Relaxed structures: Na4BrI3

One point defect at a time was put into Na4BrI3: Br vacancy; Na-on-Br antisite. The perfect cell has 32 atoms. Its lattice was held, and the atoms relaxed.

Na4BrI3 (Pm-3m), relaxed in vdW-DF (SIESTA):
{"group": "Pm-3m", "cell": {"a": 6.509}, "sites": [["Br", "1b", 0.5, 0.5, 0.5], ["I", "3d", 0, 0, 0.5], ["Na", "1a", 0, 0, 0], ["Na", "3c", 0, 0.5, 0.5]]}

A neutral Br vacancy in Na4BrI3 (Pm-3m), 32-atom cell, spin-polarized, relaxed in r2SCAN (VASP):
{"group": "Im-3m", "cell": {"a": 12.692}, "sites": [["Br", "6b", 0, 0, 0.5], ["I", "24h", 0, 0.2506, 0.2506], ["Na", "8c", 0.25, 0.25, 0.25], ["Na", "12d", 0, 0.25, 0.5], ["Na", "12e", 0, 0, 0.2581]]}

A neutral Br vacancy in Na4BrI3 (Pm-3m), 32-atom cell, spin-polarized, relaxed in PBEsol (VASP):
{"group": "Im-3m", "cell": {"a": 12.586}, "sites": [["Br", "6b", 0, 0, 0.5], ["I", "24h", 0, 0.2503, 0.2503], ["Na", "8c", 0.25, 0.25, 0.25], ["Na", "12d", 0, 0.25, 0.5], ["Na", "12e", 0, 0, 0.2586]]}

A neutral Br vacancy in Na4BrI3 (Pm-3m), 32-atom cell, spin-polarized, relaxed in vdW-DF (SIESTA):
{"group": "Im-3m", "cell": {"a": 13.017}, "sites": [["Br", "6b", 0, 0, 0.5], ["I", "24h", 0, 0.2501, 0.2501], ["Na", "8c", 0.25, 0.25, 0.25], ["Na", "12d", 0, 0.25, 0.5], ["Na", "12e", 0, 0, 0.2533]]}

A neutral Na-on-Br antisite in Na4BrI3 (Pm-3m), 32-atom cell, relaxed in r2SCAN (VASP):
{"group": "Im-3m", "cell": {"a": 12.692}, "sites": [["Br", "6b", 0, 0, 0.5], ["I", "24h", 0, 0.2518, 0.2518], ["Na", "2a", 0, 0, 0], ["Na", "8c", 0.25, 0.25, 0.25], ["Na", "12d", 0, 0.25, 0.5], ["Na", "12e", 0, 0, 0.2698]]}

A neutral Na-on-Br antisite in Na4BrI3 (Pm-3m), 32-atom cell, relaxed in PBEsol (VASP):
{"group": "Im-3m", "cell": {"a": 12.586}, "sites": [["Br", "6b", 0, 0, 0.5], ["I", "24h", 0, 0.2513, 0.2513], ["Na", "2a", 0, 0, 0], ["Na", "8c", 0.25, 0.25, 0.25], ["Na", "12d", 0, 0.25, 0.5], ["Na", "12e", 0, 0, 0.2694]]}

A neutral Na-on-Br antisite in Na4BrI3 (Pm-3m), 32-atom cell, relaxed in vdW-DF (SIESTA):
{"group": "Im-3m", "cell": {"a": 13.017}, "sites": [["Br", "6b", 0, 0, 0.5], ["I", "24h", 0, 0.2517, 0.2517], ["Na", "2a", 0, 0, 0], ["Na", "8c", 0.25, 0.25, 0.25], ["Na", "12d", 0, 0.25, 0.5], ["Na", "12e", 0, 0, 0.2685]]}
